Relaxed structures: ZnSnBr6

Biaxial strain was applied to a sheet of ZnSnBr6 in its plane. Positive strain is tensile. Only the atoms relaxed in the strained cells.

A sheet of ZnSnBr6, +1% biaxial strain in its plane, relaxed in PBEsol (GPAW):
8
Lattice="6.6359 0 0 -3.318 5.7469 0 0 0 16.0384" pbc="T T F"
Br 1.168 2.052 6.514
Br -2.125 3.709 6.514
Br 0.957 5.732 6.514
Sn 3.318 1.916 8.019
Zn 0 3.831 8.019
Br -1.168 2.052 9.525
Br 2.125 3.709 9.525
Br -0.957 5.732 9.525

A sheet of ZnSnBr6, +2% biaxial strain in its plane, relaxed in PBEsol (GPAW):
8
Lattice="6.7016 0 0 -3.3508 5.8038 0 0 0 16.0384" pbc="T T F"
Br 1.193 2.091 6.519
Br -2.137 3.725 6.519
Br 0.944 5.792 6.519
Sn 3.351 1.935 8.019
Zn 0 3.869 8.019
Br -1.193 2.091 9.52
Br 2.137 3.725 9.52
Br -0.944 5.792 9.52

A sheet of ZnSnBr6, +4% biaxial strain in its plane, relaxed in PBEsol (GPAW):
8
Lattice="6.833 0 0 -3.4165 5.9176 0 0 0 16.0384" pbc="T T F"
Br 1.244 2.168 6.527
Br -2.161 3.756 6.527
Br 0.917 5.911 6.527
Sn 3.417 1.973 8.019
Zn 0 3.945 8.019
Br -1.244 2.168 9.511
Br 2.161 3.756 9.511
Br -0.917 5.911 9.511
